Crystal record: Co2Ni3Ag (P4/mmm)

This crystal was built from Co2Ni3Cu (P4/mmm) by replacing Cu by Ag.

How was it computed?
Structure relaxed by r2SCAN in our DFT code. Also run on that structure: rVV10 (VASP). Relaxed separately: PBEsol (our DFT code) and the machine-learned potential SevenNet-0.

Computing times, on virtual CPUs of a shared AMD EPYC server
Method | k-points | One run
r2SCAN (our DFT code) | 16×16×4 | 2.8 min on 1 CPU
r2SCAN (VASP) | 16×16×4 | not given
PBEsol (our DFT code) | 16×16×4 | 93 s on 1 CPU
rVV10 (VASP) | 16×16×4 | not given
r2SCAN+SOC (VASP) | 16×16×4 | not given
MGGAC (VASP) | 16×16×4 | not given
r2SCAN (our DFT code, second run) | 16×16×4 | 2.2 min on 2 CPUs
SevenNet-0 | n/a | under 1 s on 1 CPU
PBEsol+DMFT (w2dynamics) | 18×18×4 | not given
One run is the wall time to compute the 6-atom cell from scratch, at fixed geometry with those k-points, plus any analysis of its bands, orbitals and charges, which differs between methods. DMFT's k-points and times are for primitive cells, which can have fewer atoms, and one run covers its bands and all the iterations of its loop.

r2SCAN tends to overstate a metal's moments. The density of states is a broadened average over interpolated bands, and can be 20% or more from the value at the Fermi level itself. The spins were started parallel, and another order may lie lower.

What does the calculation predict?
Property | r2SCAN | PBEsol | SevenNet-0 | rVV10
Formation energy (eV/atom) | 0.121 | 0.118 | 0.145 | n/a
Spin moment per atom (μB) | 0.99 | 0.87 | n/a | 0.86
Volume per atom (Å³) | 11.76 | 11.48 | 12.17 | n/a
Bulk modulus (GPa) | n/a | 200 | 186 | n/a
Density of states at E_F (states/eV per atom) | 0.81 | 1.03 | n/a | 1.08
Shear modulus (GPa) | n/a | 86 | 54 | n/a

It has no band gap in r2SCAN, and the states at the Fermi level are mainly Ni d and Co d. The hybrid HSE06 in our DFT code has no result, as it relaxes the crystal to another structure. Dynamical mean-field theory (PBEsol+DMFT in w2dynamics; U = 7.3 eV and J = 0.88 eV on Co d; U = 8.5 eV and J = 0.93 eV on Ni d) describes the paramagnet at 600 K. Such results depend on U and J. The paramagnet is a metal whose quasiparticles are damped, so its mass enhancement is rough. It has a mass enhancement of 3.1 and unscreened d moments of up to 1.3 μB.

What is known of its stability?
At 0 K, r2SCAN finds no imaginary vibration at the zone centre. In r2SCAN it is unstable against its elements.

Where are the atoms?
data_Co2Ni3Ag
_symmetry_space_group_name_H-M 'P4/mmm'
_symmetry_Int_Tables_number 123
_cell_length_a 2.572
_cell_length_b 2.572
_cell_length_c 10.669
_cell_angle_alpha 90
_cell_angle_beta 90
_cell_angle_gamma 90
loop_
_atom_site_label
_atom_site_fract_x
_atom_site_fract_y
_atom_site_fract_z
Co1 0 0 0.1582
Ni1 0.5 0.5 0
Ni2 0.5 0.5 0.307
Ag1 0 0 0.5